Crystal record: Y3Pd3Ag2 (P63/mcm)

The starting structure is a calculated one from the Alexandria database (agm005576716).

Structure relaxed by PBEsol in a DFT program. Also run on that structure: the hybrid HSE06. Relaxed separately: the machine-learned potential PET-OMAD-S and r2SCAN.

Computing times, on virtual CPUs of a shared AMD EPYC server
Method | k-points | One run
PBEsol | 5×5×6 | 76 s on 1 CPU
r2SCAN | 5×5×6 | 70 s on 1 CPU
HSE06 | 5×5×6 | 78 s on 16 CPUs
PET-OMAD-S | n/a | under 1 s on 1 CPU
One run is the wall time to compute the 16-atom cell from scratch, at fixed geometry with those k-points, plus any analysis of its bands, orbitals and charges, which differs between methods.

HSE06 tends to make a metal's bands too wide and its moments too large, so a GGA is often nearer to measurement. The density of states is a broadened average over interpolated bands, and can be 20% or more from the value at the Fermi level itself.

data_Y3Pd3Ag2
_symmetry_space_group_name_H-M 'P63/mcm'
_symmetry_Int_Tables_number 193
_cell_length_a 8.302
_cell_length_b 8.302
_cell_length_c 5.545
_cell_angle_alpha 90
_cell_angle_beta 90
_cell_angle_gamma 120
loop_
_atom_site_label
_atom_site_fract_x
_atom_site_fract_y
_atom_site_fract_z
Y1 0 0.2799 0.25
Pd1 0 0.6162 0.25
Ag1 0.3333 0.6667 0

Formation energy (eV/atom): PBEsol gives −0.604, PET-OMAD-S gives −0.607, r2SCAN gives −0.640
Volume per atom (Å³): PBEsol gives 20.69, PET-OMAD-S gives 20.50, r2SCAN gives 21.51
Bulk modulus (GPa): PET-OMAD-S gives 75
Density of states within 0.4 eV of E_F (states/eV per atom): PBEsol gives 0.63, HSE06 gives 0.51, r2SCAN gives 0.58
Highest phonon at Γ (cm⁻¹): PBEsol gives 182, PET-OMAD-S gives 179, r2SCAN gives 168

It has no band gap in PBEsol. It has none in HSE06 either.

At 0 K, PBEsol finds almost no stiffness against one strain.